Relaxed structures: Zr2SSeTe2

In Zr2SSeTe2, every Zr atom was replaced by V or Sn. Each began in the structure of Zr2SSeTe2, and the atoms and the lattice relaxed within its symmetry.

V2SSeTe2 (R3m), held on the lattice of Zr2SSeTe2, spin-polarized, relaxed in rVV10:
{"group": "R3m", "cell": {"a": 3.814, "c": 39.953}, "sites": [["S", "3a", 0, 0, 0.7012], ["Se", "3a", 0, 0, 0.2059], ["Te", "3a", 0, 0, 0.1254], ["Te", "3a", 0, 0, 0.6254], ["V", "3a", 0, 0, 0.3386], ["V", "3a", 0, 0, 0.8372]]}
